Hf2NbC2N (I4mm)

Hf2NbC2N was derived from Hf2ZrC2N (I4mm; itself made from HfC by substitution) by replacing Zr by Nb.

VASP relaxed the cell in PBE, with PBE PAW potentials (C, N, Nb_sv, Hf_pv), a 520 eV cutoff, Gaussian smearing of 0.1 eV. A copy was also relaxed with the machine-learned potential PET-MAD-S 1.6.

Computing times, on virtual CPUs of a shared server
Method | k-points | One run
PBE (VASP) | 12×12×12 | 2.3 min on 1 CPU
PET-MAD-S 1.6 | n/a | under 1 s on 1 CPU
One run is the wall time to compute the 6-atom cell from scratch, at fixed geometry with those k-points, plus any analysis of its bands, orbitals and charges, which differs between methods.

The formation energy's elemental references include diamond-cubic C. The plasma energy is the unscreened one, from the bands' slopes on the Fermi surface, which was sampled on a fine grid of its own, and not on the k-mesh. It is not the plasmon's energy, which is shifted by transitions between bands. Among metals that have been measured, Drude fits to optical data mostly come within 10% of such values for simple and noble metals. They are up to about 40% lower for transition metals and their compounds, and lower still for strongly correlated ones. The mean over directions is a root mean square, and can be far from the value in any one direction: here the values in the basal plane and along c differ by a factor of up to 1.7. Spin-orbit coupling can matter with Hf: in tests on metals with 5d elements, it lowered the plasma energy by 5% typically and 17% at most. The product ρλ of resistivity and mean free path follows from the Fermi surface alone, which was sampled on a fine grid of its own, and not on the k-mesh. It assumes one mean free path λ for all electrons, and gives neither ρ nor λ by itself. The smaller it is, the less resistivity a thin film's or wire's surfaces add. As a guide to real films it is rough: among metals that have been measured, fits to resistivity against thickness match it for some, and are larger for most, at times tenfold. The mean over directions is a harmonic one, and can be far from the value in any one direction: here the values in the basal plane and along c differ by a factor of up to 2.2. Spin-orbit coupling can matter with Hf: in tests on W and Pt, it raised ρλ by 10 to 25%.

data_Hf2NbC2N
_symmetry_space_group_name_H-M 'I4mm'
_symmetry_Int_Tables_number 107
_cell_length_a 3.211
_cell_length_b 3.211
_cell_length_c 13.774
_cell_angle_alpha 90
_cell_angle_beta 90
_cell_angle_gamma 90
loop_
_atom_site_label
_atom_site_fract_x
_atom_site_fract_y
_atom_site_fract_z
C1 0 0 0.8322
C2 0 0 0.5002
N1 0 0 0.167
Nb1 0 0 0.337
Hf1 0 0 0.9971
Hf2 0 0 0.6664

Method | Formation energy (eV/atom) | Volume per atom (Å³) | Drude plasma energy (mean over directions), in eV | Resistivity times mean free path, ρλ (mean over directions), in 10⁻¹⁶ Ω m²
PBE | −1.153 | 11.84 | 5.73 | 11.0
PET-MAD-S 1.6 | −1.280 | 11.78 | n/a | n/a

It has no band gap in PBE, and the states at the Fermi level are mainly Nb d and Hf d.

At 0 K, PET-MAD-S 1.6 finds no imaginary vibration in a supercell of 24 atoms.